Relaxed structures: GaF3

In GaF3, a fraction x of the Ga atoms was replaced by Al. Every composition used one cell of 8 atoms with 2 of these sites, and the atoms and the lattice relaxed.

GaF3 (R-3c), relaxed in rVV10 (VASP):
{"group": "R-3c", "cell": {"a": 4.928, "c": 13.399}, "sites": [["F", "18e", 0, 0.3625, 0.25], ["Ga", "6b", 0, 0, 0]]}

AlGaF6 (R-3), relaxed in PBE (Quantum ESPRESSO):
{"group": "R-3", "cell": {"a": 5.093, "c": 12.951}, "sites": [["Al", "3b", 0, 0, 0.5], ["F", "18f", 0.0082, 0.4198, 0.2481], ["Ga", "3a", 0, 0, 0]]}

AlGaF6 (R-3), relaxed in rVV10 (VASP):
{"group": "R-3", "cell": {"a": 4.899, "c": 13.027}, "sites": [["Al", "3b", 0, 0, 0.5], ["F", "18f", 0.0099, 0.3842, 0.2478], ["Ga", "3a", 0, 0, 0]]}

AlF3 (R-3c), relaxed in PBE (Quantum ESPRESSO):
{"group": "R-3c", "cell": {"a": 5.082, "c": 12.641}, "sites": [["Al", "6b", 0, 0, 0], ["F", "18e", 0, 0.4463, 0.25]]}

AlF3 (R-3c), relaxed in rVV10 (VASP):
{"group": "R-3c", "cell": {"a": 4.89, "c": 12.653}, "sites": [["Al", "6b", 0, 0, 0], ["F", "18e", 0, 0.4029, 0.75]]}
